Hexagonal SrMg4Ti from first principles

The starting structure is that of Mg2Y (P6_3/mmc), with Y replaced by equal parts of Sr and Ti in one ordered arrangement.

Structure relaxed by LDA in the program VASP. Also run on that structure: r2SCAN (VASP). Relaxed separately: the machine-learned potential SevenNet-l3i5.

Computing times, on virtual CPUs of a shared server
Method | k-points | One run
LDA (VASP) | 6×6×3 | 3.5 min on 2 CPUs
r2SCAN (VASP) | 6×6×3 | 14 min on 4 CPUs
SevenNet-l3i5 | n/a | under 1 s on 1 CPU
One run is the wall time to compute the 12-atom cell from scratch, at fixed geometry with those k-points, plus any analysis of its bands, orbitals and charges, which differs between methods.

The density of states is a broadened average over interpolated bands, and can be 20% or more from the value at the Fermi level itself. The spins were started parallel, and another order may lie lower.

Formation energy (eV/atom): LDA gives 0.197, SevenNet-l3i5 gives 0.146
Spin moment per atom (μB): LDA gives 0.18, r2SCAN gives 0.29
Volume per atom (Å³): LDA gives 25.31, SevenNet-l3i5 gives 26.71
Bulk modulus (GPa): SevenNet-l3i5 gives 31
Density of states within 0.4 eV of E_F (states/eV per atom): LDA gives 0.94, r2SCAN gives 0.72

It has no band gap in LDA, and the states at the Fermi level are mainly Ti d. In Quantum ESPRESSO, LDA converged to another spin state.

At 0 K, SevenNet-l3i5 finds no imaginary vibration in a supercell of 48 atoms. In LDA it is unstable against its elements.

The crystal is hexagonal (P-6m2). Its primitive cell in extended XYZ format, in Å:
12
Lattice="2.926 5.068 0 -5.852 0 0 0 0 10.2396" pbc="T T T"
Mg -2.926 1.689 7.765
Mg -2.926 1.689 2.474
Mg 0 5.064 0
Mg -1.464 0.846 5.12
Mg -4.388 0.846 5.12
Mg -1.459 2.536 0
Mg 1.459 2.536 0
Mg -2.926 3.377 5.12
Ti 0 0 9.145
Ti 0 0 1.094
Sr 0 3.379 3.042
Sr 0 3.379 7.197